Computed properties of HfMoS4 (R3m)

HfMoS4 was built from ZrMoS4 (R3m; itself made from MoS2 by substitution) by replacing Zr by Hf.

Method
Structure relaxed by r2SCAN+D3(BJ) in our DFT code. Relaxed separately: the hybrid HSE06+D3(BJ) (our DFT code) and rVV10 (our DFT code).

Computing times, on virtual CPUs of a shared AMD EPYC server
Method | k-points | One run
r2SCAN+D3(BJ) (our DFT code) | 12×12×12 | 2.5 min on 1 CPU
rVV10 (our DFT code) | 12×12×12 | 2.2 min on 1 CPU
r2SCAN+rVV10 (VASP) | 12×12×12 | not given
MS0 (VASP) | 12×12×12 | not given
HSE06+D3(BJ) (our DFT code) | 11×11×11 | 47 s on 16 CPUs
PBEsol+DMFT (w2dynamics) | 12×12×12 | not given
One run is the wall time to compute the 6-atom cell from scratch, at fixed geometry with those k-points, plus any analysis of its bands, orbitals and charges, which differs between methods. DMFT's k-points and times are for primitive cells, which can have fewer atoms, and one run covers its bands and all the iterations of its loop.

The formation energy's elemental references include the S8 molecule. HSE06+D3(BJ) (our DFT code): In tests on layered crystals, this functional made a layer's own lattice about 1% too small, and put the layers about 3% too close. HSE06+D3(BJ) tends to make a metal's bands too wide and its moments too large, so a GGA is often nearer to measurement. The density of states is a broadened average over interpolated bands, and can be 20% or more from the value at the Fermi level itself.

Properties
Property | r2SCAN+D3(BJ) | HSE06+D3(BJ) | rVV10
Formation energy (eV/atom) | −1.274 | −1.258 | −1.151
Volume per atom (Å³) | 19.76 | 18.56 | 20.30
Bulk modulus (GPa) | n/a | n/a | 50
Density of states at E_F (states/eV per atom) | 0.20 | 0.15 | 0.23
Shear modulus (GPa) | n/a | n/a | 25
Highest phonon at Γ (cm⁻¹) | 437 | n/a | 406

It has no band gap in r2SCAN+D3(BJ), and the states at the Fermi level are mainly Hf d and S p. It has none in HSE06+D3(BJ) either. Dynamical mean-field theory (PBEsol+DMFT in w2dynamics; U = 3.2 eV and J = 0.53 eV on Mo d; a static U of 3 eV on S p) describes the paramagnet at 600 K. Such results depend on U and J, and some true Mott insulators stay metals. The paramagnet is a Fermi liquid. It has a mass enhancement of 1.0 and no large unscreened d moment.

Stability
At 0 K, r2SCAN+D3(BJ) finds no imaginary vibration at the zone centre.

Structure
The crystal is trigonal (R3m). Its primitive cell in extended XYZ format, in Å:
6
Lattice="-3.347 0 0 1.6735 -2.8986 0 1.6735 0.9662 12.2215" pbc="T T T"
S 0 0 10.715
S -1.673 -0.966 1.492
S 0 -1.932 4.526
S 0 -1.932 7.725
Hf 1.673 -0.966 6.128
Mo 0 -1.932 12.215